Computed properties of SrAl2PbO6 (Imm2)

This crystal was built from SrAl2TiO6 (Imm2; itself made from LaAlO3 by substitution) by replacing Ti by Pb.

PBE: plane-wave DFT (GPAW), gave the structure
HSEsol: hybrid DFT (VASP), at the PBE geometry
MACE-MPA-0: machine-learned potential, relaxed for itself
r2SCAN: meta-GGA DFT (VASP), at the PBE geometry

Computing times, on virtual CPUs of a shared server
Method | k-points | One run
PBE (GPAW) | 6×6×6 | 4.5 min on 6 CPUs
r2SCAN (VASP) | 6×6×6 | not given
HSEsol (VASP) | 3×3×3 | not given
MACE-MPA-0 | n/a | under 1 s on 1 CPU
One run is the wall time to compute the 10-atom cell from scratch, at fixed geometry with those k-points, plus any analysis of its bands, orbitals and charges, which differs between methods.

Spin-orbit coupling is left out of the properties listed below, though the crystal holds Pb.

The crystal is orthorhombic (Imm2). Its primitive cell in extended XYZ format, in Å:
10
Lattice="2.735 -2.6533 -3.824 -2.735 -2.6533 3.824 -2.735 2.6533 -3.824" pbc="T T T"
O -1.47 -1.438 -2.274
O 1.47 -1.438 -2.274
O -1.47 -1.438 -5.374
O 1.47 -1.438 -5.374
O -2.735 -0.319 0
O 0 -2.011 0
Al -2.735 -0.009 -1.832
Al 0 -2.662 -1.992
Pb 0 -5.14 0
Sr 0 -0.025 -3.824

Sr has 5 O at 2.36 to 2.56 Å; Al has 6 O at 1.86 to 2.10 Å; Pb has 5 O at 2.18 to 2.26 Å.

Property | Method and value
Band gap (eV) | PBE gives 0.29, HSEsol gives 1.29, r2SCAN gives 0.46
Formation energy (eV/atom) | PBE gives −2.259, MACE-MPA-0 gives −2.442
Volume per atom (Å³) | PBE gives 11.10, MACE-MPA-0 gives 11.12

The PBE gap is so narrow that the bands may be crossed or inverted.

At 0 K, MACE-MPA-0 finds it unstable, with imaginary vibration at the zone centre (down to 87i cm⁻¹).